Monoclinic La3Pt6CuAu2 from first principles

La3Pt6CuAu2 was derived from LaPd2Au (P4/mmm) by replacing Pd by Pt, then replacing 33.3% of the Au by Cu in an ordered pattern.

Method
The DFT code relaxed the cell in PBEsol, with the DFT code's soft PAW datasets, plane waves to 420 eV, Gaussian smearing of 0.1 eV. A copy was also relaxed with the hybrid HSE06 and the machine-learned potential PET-OMat-S.

Computing times, on virtual CPUs of a shared AMD EPYC server
Method | k-points | One run
PBEsol | 10×10×7 | 2.4 min on 2 CPUs
r2SCAN | 10×10×7 | 2.2 min on 4 CPUs
HSE06 | 10×10×7 | 3 min on 16 CPUs
PET-OMat-S | n/a | under 1 s on 1 CPU
One run is the wall time to compute the 12-atom cell from scratch, at fixed geometry with those k-points, plus any analysis of its bands, orbitals and charges, which differs between methods.

HSE06 tends to make a metal's bands too wide and its moments too large, so a GGA is often nearer to measurement. The density of states is a broadened average over interpolated bands, and can be 20% or more from the value at the Fermi level itself. The k-mesh alone changes the proportions of a cell here by 2.1%, so axial ratios and single lattice constants are uncertain by about that much.

Structure
{"space_group": "C2/m (No. 12)", "abc_angstrom": [10.123, 6.019, 7.304], "angles": [90, 91.79, 90], "sites": [["Pt", "8j", 0.4161, 0.2535, 0.1721], ["Pt", "4f", 0.25, 0.25, 0.5], ["La", "4i", 0.1647, 0, 0.1697], ["La", "2d", 0, 0.5, 0.5], ["Cu", "2c", 0, 0, 0.5], ["Au", "4i", 0.6656, 0, 0.1643]]}

Properties
Formation energy (eV/atom): PBEsol gives −0.670, HSE06 gives −0.801, PET-OMat-S gives −0.712
Volume per atom (Å³): PBEsol gives 18.53, HSE06 gives 19.11, PET-OMat-S gives 19.41
Bulk modulus (GPa): PBEsol gives 146, PET-OMat-S gives 122
Density of states within 0.4 eV of E_F (states/eV per atom): PBEsol gives 0.31, HSE06 gives 0.23

It has no band gap in PBEsol. It has none in HSE06 either.

Stability
At 0 K, PBEsol finds no imaginary vibration at the zone centre, though r2SCAN in a DFT program finds a vibration that is very soft or unstable. Its PBEsol energy of mixing from LaPt2Au and LaPt2Cu in the P4/mmm structure is +4 meV/atom.